Relaxed structures: InGa3As2Sb2

Biaxial strain was applied to InGa3As2Sb2 in the (0001) plane. Positive strain is tensile. The atoms and the rest of the lattice relaxed, so that the only stress is the imposed one.

InGa3As2Sb2 (P3m1), relaxed in PW91 (VASP):
{"group": "P3m1", "cell": {"a": 4.292, "c": 14.24}, "sites": [["As", "1a", 0, 0, 0.4332], ["As", "1a", 0, 0, 0.9481], ["Ga", "1a", 0, 0, 0.2568], ["Ga", "1c", "2/3", "1/3", 0.0002], ["Ga", "1c", "2/3", "1/3", 0.4848], ["In", "1a", 0, 0, 0.7608], ["Sb", "1c", "2/3", "1/3", 0.19], ["Sb", "1c", "2/3", "1/3", 0.6742]]}

InGa3As2Sb2 (P3m1), relaxed in AM05 (SIESTA):
{"group": "P3m1", "cell": {"a": 4.252, "c": 14.089}, "sites": [["As", "1a", 0, 0, 0.4334], ["As", "1a", 0, 0, 0.9483], ["Ga", "1a", 0, 0, 0.2566], ["Ga", "1c", "2/3", "1/3", 0], ["Ga", "1c", "2/3", "1/3", 0.4846], ["In", "1a", 0, 0, 0.7608], ["Sb", "1c", "2/3", "1/3", 0.19], ["Sb", "1c", "2/3", "1/3", 0.6741]]}

InGa3As2Sb2 (P3m1), +0.8% biaxial strain in the (0001) plane, relaxed in PBE (our DFT code):
{"group": "P3m1", "cell": {"a": 4.325, "c": 14.193}, "sites": [["As", "1a", 0, 0, 0.4335], ["As", "1a", 0, 0, 0.9483], ["Ga", "1a", 0, 0, 0.2564], ["Ga", "1c", "2/3", "1/3", 0.4846], ["Ga", "1c", "2/3", "1/3", 0.9998], ["In", "1a", 0, 0, 0.7602], ["Sb", "1c", "2/3", "1/3", 0.1904], ["Sb", "1c", "2/3", "1/3", 0.6747]]}

InGa3As2Sb2 (P3m1), +0.8% biaxial strain in the (0001) plane, relaxed in PW91 (VASP):
{"group": "P3m1", "cell": {"a": 4.326, "c": 14.195}, "sites": [["As", "1a", 0, 0, 0.4335], ["As", "1a", 0, 0, 0.9482], ["Ga", "1a", 0, 0, 0.2564], ["Ga", "1c", "2/3", "1/3", 0.4847], ["Ga", "1c", "2/3", "1/3", 0.9998], ["In", "1a", 0, 0, 0.7602], ["Sb", "1c", "2/3", "1/3", 0.1904], ["Sb", "1c", "2/3", "1/3", 0.6748]]}

InGa3As2Sb2 (P3m1), +0.8% biaxial strain in the (0001) plane, relaxed in AM05 (SIESTA):
{"group": "P3m1", "cell": {"a": 4.286, "c": 14.043}, "sites": [["As", "1a", 0, 0, 0.4337], ["As", "1a", 0, 0, 0.9485], ["Ga", "1a", 0, 0, 0.2562], ["Ga", "1c", "2/3", "1/3", 0.4845], ["Ga", "1c", "2/3", "1/3", 0.9997], ["In", "1a", 0, 0, 0.7602], ["Sb", "1c", "2/3", "1/3", 0.1904], ["Sb", "1c", "2/3", "1/3", 0.6748]]}

InGa3As2Sb2 (P3m1), +1.6% biaxial strain in the (0001) plane, relaxed in PBE (our DFT code):
{"group": "P3m1", "cell": {"a": 4.36, "c": 14.151}, "sites": [["As", "1a", 0, 0, 0.4338], ["As", "1a", 0, 0, 0.9484], ["Ga", "1a", 0, 0, 0.256], ["Ga", "1c", "2/3", "1/3", 0.4846], ["Ga", "1c", "2/3", "1/3", 0.9995], ["In", "1a", 0, 0, 0.7596], ["Sb", "1c", "2/3", "1/3", 0.1908], ["Sb", "1c", "2/3", "1/3", 0.6754]]}

InGa3As2Sb2 (P3m1), +1.6% biaxial strain in the (0001) plane, relaxed in PW91 (VASP):
{"group": "P3m1", "cell": {"a": 4.36, "c": 14.151}, "sites": [["As", "1a", 0, 0, 0.4338], ["As", "1a", 0, 0, 0.9483], ["Ga", "1a", 0, 0, 0.256], ["Ga", "1c", "2/3", "1/3", 0.4847], ["Ga", "1c", "2/3", "1/3", 0.9994], ["In", "1a", 0, 0, 0.7595], ["Sb", "1c", "2/3", "1/3", 0.1908], ["Sb", "1c", "2/3", "1/3", 0.6755]]}

InGa3As2Sb2 (P3m1), +1.6% biaxial strain in the (0001) plane, relaxed in AM05 (SIESTA):
{"group": "P3m1", "cell": {"a": 4.32, "c": 13.998}, "sites": [["As", "1a", 0, 0, 0.4341], ["As", "1a", 0, 0, 0.9486], ["Ga", "1a", 0, 0, 0.2558], ["Ga", "1c", "2/3", "1/3", 0.4845], ["Ga", "1c", "2/3", "1/3", 0.9993], ["In", "1a", 0, 0, 0.7596], ["Sb", "1c", "2/3", "1/3", 0.1907], ["Sb", "1c", "2/3", "1/3", 0.6755]]}

InGa3As2Sb2 (P3m1), +2.4% biaxial strain in the (0001) plane, relaxed in PBE (our DFT code):
{"group": "P3m1", "cell": {"a": 4.394, "c": 14.109}, "sites": [["As", "1a", 0, 0, 0.4341], ["As", "1a", 0, 0, 0.9485], ["Ga", "1a", 0, 0, 0.2556], ["Ga", "1c", "2/3", "1/3", 0.4846], ["Ga", "1c", "2/3", "1/3", 0.9991], ["In", "1a", 0, 0, 0.759], ["Sb", "1c", "2/3", "1/3", 0.1911], ["Sb", "1c", "2/3", "1/3", 0.676]]}

InGa3As2Sb2 (P3m1), +2.4% biaxial strain in the (0001) plane, relaxed in PW91 (VASP):
{"group": "P3m1", "cell": {"a": 4.395, "c": 14.109}, "sites": [["As", "1a", 0, 0, 0.4341], ["As", "1a", 0, 0, 0.9484], ["Ga", "1a", 0, 0, 0.2556], ["Ga", "1c", "2/3", "1/3", 0.4847], ["Ga", "1c", "2/3", "1/3", 0.9991], ["In", "1a", 0, 0, 0.7589], ["Sb", "1c", "2/3", "1/3", 0.1911], ["Sb", "1c", "2/3", "1/3", 0.6761]]}

InGa3As2Sb2 (P3m1), +2.4% biaxial strain in the (0001) plane, relaxed in r2SCAN (our DFT code):
{"group": "P3m1", "cell": {"a": 4.335, "c": 13.942}, "sites": [["As", "1a", 0, 0, 0.4338], ["As", "1a", 0, 0, 0.9486], ["Ga", "1a", 0, 0, 0.2558], ["Ga", "1c", "2/3", "1/3", 0.4846], ["Ga", "1c", "2/3", "1/3", 0.9994], ["In", "1a", 0, 0, 0.7591], ["Sb", "1c", "2/3", "1/3", 0.1911], ["Sb", "1c", "2/3", "1/3", 0.6757]]}

InGa3As2Sb2 (P3m1), +2.4% biaxial strain in the (0001) plane, relaxed in AM05 (SIESTA):
{"group": "P3m1", "cell": {"a": 4.354, "c": 13.953}, "sites": [["As", "1a", 0, 0, 0.4344], ["As", "1a", 0, 0, 0.9487], ["Ga", "1a", 0, 0, 0.2554], ["Ga", "1c", "2/3", "1/3", 0.4844], ["Ga", "1c", "2/3", "1/3", 0.9989], ["In", "1a", 0, 0, 0.7589], ["Sb", "1c", "2/3", "1/3", 0.1911], ["Sb", "1c", "2/3", "1/3", 0.6762]]}

InGa3As2Sb2 (P3m1), +2.4% biaxial strain in the (0001) plane, other dimensions held, relaxed in PBE (our DFT code):
{"group": "P3m1", "cell": {"a": 4.394, "c": 14.237}, "sites": [["As", "1a", 0, 0, 0.4337], ["As", "1a", 0, 0, 0.9481], ["Ga", "1a", 0, 0, 0.2559], ["Ga", "1c", "2/3", "1/3", 0.4849], ["Ga", "1c", "2/3", "1/3", 0.9995], ["In", "1a", 0, 0, 0.7592], ["Sb", "1c", "2/3", "1/3", 0.1909], ["Sb", "1c", "2/3", "1/3", 0.6758]]}

InGa3As2Sb2 (P3m1), +2.4% biaxial strain in the (0001) plane, other dimensions held, relaxed in PW91 (VASP):
{"group": "P3m1", "cell": {"a": 4.395, "c": 14.239}, "sites": [["As", "1a", 0, 0, 0.4337], ["As", "1a", 0, 0, 0.948], ["Ga", "1a", 0, 0, 0.2559], ["Ga", "1c", "2/3", "1/3", 0.4849], ["Ga", "1c", "2/3", "1/3", 0.9995], ["In", "1a", 0, 0, 0.7591], ["Sb", "1c", "2/3", "1/3", 0.1909], ["Sb", "1c", "2/3", "1/3", 0.6759]]}

InGa3As2Sb2 (P3m1), +2.4% biaxial strain in the (0001) plane, other dimensions held, relaxed in AM05 (SIESTA):
{"group": "P3m1", "cell": {"a": 4.354, "c": 14.09}, "sites": [["As", "1a", 0, 0, 0.4339], ["As", "1a", 0, 0, 0.9483], ["Ga", "1a", 0, 0, 0.2557], ["Ga", "1c", "2/3", "1/3", 0.4848], ["Ga", "1c", "2/3", "1/3", 0.9993], ["In", "1a", 0, 0, 0.7592], ["Sb", "1c", "2/3", "1/3", 0.1909], ["Sb", "1c", "2/3", "1/3", 0.6759]]}
